Relaxed structures: LiRuF6

Biaxial strain was applied to LiRuF6 in the (11-20) plane. Positive strain is tensile. The atoms and the rest of the lattice relaxed, so that the only stress is the imposed one.

LiRuF6 (P312), spin-polarized, relaxed in r2SCAN+D3(BJ) (our DFT code):
{"group": "P312", "cell": {"a": 4.831, "c": 4.577}, "sites": [["F", "6l", 0.0232, 0.3492, 0.2618], ["Li", "1a", 0, 0, 0], ["Ru", "1d", "1/3", "2/3", 0.5]]}

LiRuF6 (P312), spin-polarized, relaxed in vdW-DF-C09 (SIESTA):
{"group": "P312", "cell": {"a": 4.846, "c": 4.607}, "sites": [["F", "6l", 0.0187, 0.3497, 0.2621], ["Li", "1a", 0, 0, 0], ["Ru", "1d", "1/3", "2/3", 0.5]]}

LiRuF6 (P312), +1% biaxial strain in the (11-20) plane, spin-polarized, relaxed in HSE06 (our DFT code):
{"group": "C2", "cell": {"a": 4.925, "b": 8.665, "c": 4.703, "beta": 90.11}, "sites": [["F", "4c", 0.1435, 0.1797, 0.7311], ["F", "4c", 0.1619, 0.4806, 0.7312], ["F", "4c", 0.1958, 0.8395, 0.732], ["Li", "2a", 0, 0.0005, 0], ["Ru", "2b", 0, 0.3331, 0.5]]}

LiRuF6 (P312), +1% biaxial strain in the (11-20) plane, spin-polarized, relaxed in PBEsol (our DFT code):
{"group": "C2", "cell": {"a": 4.895, "b": 8.614, "c": 4.672, "beta": 90.0}, "sites": [["F", "4c", 0.1469, 0.822, 0.2661], ["F", "4c", 0.1622, 0.5167, 0.2662], ["F", "4c", 0.1911, 0.1615, 0.265], ["Li", "2a", 0, 0.9993, 0], ["Ru", "2b", 0, 0.667, 0.5]]}

LiRuF6 (P312), +1% biaxial strain in the (11-20) plane, spin-polarized, relaxed in r2SCAN (our DFT code):
{"group": "C2", "cell": {"a": 4.836, "b": 8.511, "c": 4.646, "beta": 90.05}, "sites": [["F", "4c", 0.1494, 0.8237, 0.2648], ["F", "4c", 0.1629, 0.5146, 0.2648], ["F", "4c", 0.1873, 0.1621, 0.2634], ["Li", "2a", 0, 0.999, 0], ["Ru", "2b", 0, 0.667, 0.5]]}

LiRuF6 (P312), +1% biaxial strain in the (11-20) plane, spin-polarized, relaxed in r2SCAN+D3(BJ) (our DFT code):
{"group": "C2", "cell": {"a": 4.801, "b": 8.451, "c": 4.622, "beta": 90.06}, "sites": [["F", "4c", 0.1512, 0.8244, 0.2637], ["F", "4c", 0.1629, 0.5133, 0.2638], ["F", "4c", 0.1852, 0.1626, 0.2624], ["Li", "2a", 0, 0.999, 0], ["Ru", "2b", 0, 0.667, 0.5]]}

LiRuF6 (P312), +1% biaxial strain in the (11-20) plane, spin-polarized, relaxed in vdW-DF-C09 (SIESTA):
{"group": "C2", "cell": {"a": 4.81, "b": 8.478, "c": 4.653, "beta": 90.17}, "sites": [["F", "4c", 0.1561, 0.8243, 0.2643], ["F", "4c", 0.1603, 0.511, 0.2645], ["F", "4c", 0.1827, 0.1653, 0.2621], ["Li", "2a", 0, 0.9986, 0], ["Ru", "2b", 0, 0.6671, 0.5]]}

LiRuF6 (P312), +2% biaxial strain in the (11-20) plane, spin-polarized, relaxed in HSE06 (our DFT code):
{"group": "C2", "cell": {"a": 4.9, "b": 8.751, "c": 4.749, "beta": 90.31}, "sites": [["F", "4c", 0.1442, 0.1811, 0.7292], ["F", "4c", 0.1633, 0.4792, 0.7294], ["F", "4c", 0.1958, 0.8399, 0.7308], ["Li", "2a", 0, 0.0001, 0], ["Ru", "2b", 0, 0.3329, 0.5]]}

LiRuF6 (P312), +2% biaxial strain in the (11-20) plane, spin-polarized, relaxed in PBEsol (our DFT code):
{"group": "C2", "cell": {"a": 4.867, "b": 8.7, "c": 4.719, "beta": 90.04}, "sites": [["F", "4c", 0.1471, 0.1792, 0.7319], ["F", "4c", 0.1632, 0.4817, 0.7319], ["F", "4c", 0.1904, 0.8389, 0.7341], ["Li", "2a", 0, 0.001, 0], ["Ru", "2b", 0, 0.3328, 0.5]]}

LiRuF6 (P312), +2% biaxial strain in the (11-20) plane, spin-polarized, relaxed in r2SCAN (our DFT code):
{"group": "C2", "cell": {"a": 4.809, "b": 8.595, "c": 4.692, "beta": 90.07}, "sites": [["F", "4c", 0.1494, 0.8226, 0.2667], ["F", "4c", 0.1636, 0.5162, 0.2668], ["F", "4c", 0.1866, 0.1617, 0.2641], ["Li", "2a", 0, 0.9982, 0], ["Ru", "2b", 0, 0.6673, 0.5]]}

LiRuF6 (P312), +2% biaxial strain in the (11-20) plane, spin-polarized, relaxed in r2SCAN+D3(BJ) (our DFT code):
{"group": "C2", "cell": {"a": 4.774, "b": 8.534, "c": 4.668, "beta": 90.11}, "sites": [["F", "4c", 0.1511, 0.8234, 0.2657], ["F", "4c", 0.1636, 0.5149, 0.2658], ["F", "4c", 0.1844, 0.1623, 0.2629], ["Li", "2a", 0, 0.998, 0], ["Ru", "2b", 0, 0.6674, 0.5]]}

LiRuF6 (P312), +2% biaxial strain in the (11-20) plane, spin-polarized, relaxed in vdW-DF-C09 (SIESTA):
{"group": "C2", "cell": {"a": 4.778, "b": 8.562, "c": 4.699, "beta": 90.26}, "sites": [["F", "4c", 0.1565, 0.8234, 0.2667], ["F", "4c", 0.161, 0.5127, 0.2669], ["F", "4c", 0.1819, 0.1651, 0.2621], ["Li", "2a", 0, 0.9969, 0], ["Ru", "2b", 0, 0.6675, 0.5]]}

LiRuF6 (P312), +3% biaxial strain in the (11-20) plane, spin-polarized, relaxed in HSE06 (our DFT code):
{"group": "C2", "cell": {"a": 4.876, "b": 8.837, "c": 4.796, "beta": 90.59}, "sites": [["F", "4c", 0.146, 0.1829, 0.7268], ["F", "4c", 0.1656, 0.4781, 0.7276], ["F", "4c", 0.1964, 0.8405, 0.7301], ["Li", "2a", 0, 0.9972, 0], ["Ru", "2b", 0, 0.3331, 0.5]]}

LiRuF6 (P312), +3% biaxial strain in the (11-20) plane, spin-polarized, relaxed in PBEsol (our DFT code):
{"group": "C2", "cell": {"a": 4.842, "b": 8.785, "c": 4.765, "beta": 90.13}, "sites": [["F", "4c", 0.1476, 0.1805, 0.7299], ["F", "4c", 0.1644, 0.4803, 0.73], ["F", "4c", 0.1901, 0.8393, 0.7331], ["Li", "2a", 0, 0.0006, 0], ["Ru", "2b", 0, 0.3327, 0.5]]}

LiRuF6 (P312), +3% biaxial strain in the (11-20) plane, spin-polarized, relaxed in r2SCAN (our DFT code):
{"group": "C2", "cell": {"a": 4.785, "b": 8.68, "c": 4.738, "beta": 90.04}, "sites": [["F", "4c", 0.1493, 0.8215, 0.2686], ["F", "4c", 0.1643, 0.5178, 0.2687], ["F", "4c", 0.186, 0.1614, 0.2651], ["Li", "2a", 0, 0.9978, 0], ["Ru", "2b", 0, 0.6676, 0.5]]}

LiRuF6 (P312), +3% biaxial strain in the (11-20) plane, spin-polarized, relaxed in r2SCAN+D3(BJ) (our DFT code):
{"group": "C2", "cell": {"a": 4.75, "b": 8.618, "c": 4.714, "beta": 90.14}, "sites": [["F", "4c", 0.1509, 0.8224, 0.2677], ["F", "4c", 0.1641, 0.5165, 0.2678], ["F", "4c", 0.1838, 0.1619, 0.2636], ["Li", "2a", 0, 0.9975, 0], ["Ru", "2b", 0, 0.6676, 0.5]]}

LiRuF6 (P312), +3% biaxial strain in the (11-20) plane, spin-polarized, relaxed in vdW-DF-C09 (SIESTA):
{"group": "C2", "cell": {"a": 4.754, "b": 8.646, "c": 4.744, "beta": 90.39}, "sites": [["F", "4c", 0.1564, 0.8224, 0.269], ["F", "4c", 0.1618, 0.5144, 0.2691], ["F", "4c", 0.1811, 0.1647, 0.2624], ["Li", "2a", 0, 0.9958, 0], ["Ru", "2b", 0, 0.6678, 0.5]]}

LiRuF6 (P312), +3% biaxial strain in the (11-20) plane, other dimensions held, spin-polarized, relaxed in HSE06 (our DFT code):
{"group": "C2", "cell": {"a": 4.953, "b": 8.837, "c": 4.796, "beta": 90.0}, "sites": [["F", "4c", 0.1415, 0.8174, 0.2734], ["F", "4c", 0.1623, 0.5224, 0.2729], ["F", "4c", 0.1983, 0.1592, 0.2702], ["Li", "2a", 0, 0.0021, 0], ["Ru", "2b", 0, 0.6668, 0.5]]}

LiRuF6 (P312), +3% biaxial strain in the (11-20) plane, other dimensions held, spin-polarized, relaxed in PBEsol (our DFT code):
{"group": "C2", "cell": {"a": 4.924, "b": 8.785, "c": 4.765, "beta": 90.0}, "sites": [["F", "4c", 0.1444, 0.8195, 0.2701], ["F", "4c", 0.1628, 0.52, 0.2699], ["F", "4c", 0.1937, 0.1602, 0.2678], ["Li", "2a", 0, 0.0002, 0], ["Ru", "2b", 0, 0.667, 0.5]]}

LiRuF6 (P312), +3% biaxial strain in the (11-20) plane, other dimensions held, spin-polarized, relaxed in r2SCAN (our DFT code):
{"group": "C2", "cell": {"a": 4.865, "b": 8.68, "c": 4.738, "beta": 90.0}, "sites": [["F", "4c", 0.1467, 0.8214, 0.2685], ["F", "4c", 0.1634, 0.5181, 0.2685], ["F", "4c", 0.1901, 0.1609, 0.2665], ["Li", "2a", 0, 0.9989, 0], ["Ru", "2b", 0, 0.6672, 0.5]]}

LiRuF6 (P312), +3% biaxial strain in the (11-20) plane, other dimensions held, spin-polarized, relaxed in r2SCAN+D3(BJ) (our DFT code):
{"group": "C2", "cell": {"a": 4.831, "b": 8.618, "c": 4.714, "beta": 90.0}, "sites": [["F", "4c", 0.1484, 0.8222, 0.2675], ["F", "4c", 0.1636, 0.5168, 0.2675], ["F", "4c", 0.1881, 0.1614, 0.2653], ["Li", "2a", 0, 0.9986, 0], ["Ru", "2b", 0, 0.6673, 0.5]]}

LiRuF6 (P312), +3% biaxial strain in the (11-20) plane, other dimensions held, spin-polarized, relaxed in vdW-DF-C09 (SIESTA):
{"group": "C2", "cell": {"a": 4.846, "b": 8.646, "c": 4.745, "beta": 90.0}, "sites": [["F", "4c", 0.1534, 0.8221, 0.2679], ["F", "4c", 0.1608, 0.5146, 0.2681], ["F", "4c", 0.1859, 0.1641, 0.2656], ["Li", "2a", 0, 0.9978, 0], ["Ru", "2b", 0, 0.6674, 0.5]]}
